Orthorhombic Ba2SrAu from first principles

This crystal was modelled from Ba2MgAu (Amm2) by replacing Mg by Sr.

r2SCAN: meta-GGA DFT (our DFT code), gave the structure
HSE06: hybrid DFT (our DFT code), relaxed for itself

Computing times, on virtual CPUs of a shared AMD EPYC server
Method | k-points | One run
r2SCAN (our DFT code) | 8×9×9 | 2.6 min on 1 CPU
r2SCAN+SOC (our DFT code) | 8×9×9 | 2 min on 2 CPUs
HSE06 (our DFT code) | 7×7×7 | 71 s on 6 CPUs
One run is the wall time to compute the 4-atom cell from scratch, at fixed geometry with those k-points, plus any analysis of its bands, orbitals and charges, which differs between methods.

An atom moved by 1.0 Å as the cell relaxed, so its bonds may not be those that it was built with. The cell's proportions changed by 55% as it relaxed. The plasma energy is the unscreened one, from the bands' slopes on the Fermi surface, which was sampled on a fine grid of its own, and not on the k-mesh. It is not the plasmon's energy, which is shifted by transitions between bands. Among metals that have been measured, Drude fits to optical data mostly come within 10% of such values for simple and noble metals. They are up to about 40% lower for transition metals and their compounds, and lower still for strongly correlated ones. The mean over directions is a root mean square. Spin-orbit coupling can matter with Au: in tests on metals with 5d elements, it lowered the plasma energy by 5% typically and 17% at most. The product ρλ of resistivity and mean free path follows from the Fermi surface alone, which was sampled on a fine grid of its own, and not on the k-mesh. It assumes one mean free path λ for all electrons, and gives neither ρ nor λ by itself. The smaller it is, the less resistivity a thin film's or wire's surfaces add. As a guide to real films it is rough: among metals that have been measured, fits to resistivity against thickness match it for some, and are larger for most, at times tenfold. The mean over directions is a harmonic one. Spin-orbit coupling can matter with Au: in tests on W and Pt, it raised ρλ by 10 to 25%. HSE06 tends to make a metal's bands too wide and its moments too large, so a GGA is often nearer to measurement.

Method | Formation energy (eV/atom) | Volume per atom (Å³) | Drude plasma energy (mean over directions), in eV | Resistivity times mean free path, ρλ (mean over directions), in 10⁻¹⁶ Ω m²
r2SCAN | −0.376 | 48.13 | 2.31 | 36.2
HSE06 | −0.333 | 49.34 | n/a | n/a

It has no band gap in r2SCAN. It has none in HSE06 either. Local-orbital LDA in the program SIESTA has no result, as it relaxes the crystal to another structure.

At 0 K, PBEsol in our DFT code finds an imaginary vibration in a supercell of 108 atoms, which may only come from too few k-points.

{"space_group": "Amm2 (No. 38)", "abc_angstrom": [4.345, 4.941, 17.934], "angles": [90, 90, 90], "sites": [["Sr", "2a", 0, 0, 0.3206], ["Ba", "2a", 0, 0, 0.9932], ["Ba", "2b", 0.5, 0, 0.6539], ["Au", "2b", 0.5, 0, 0.4607]]}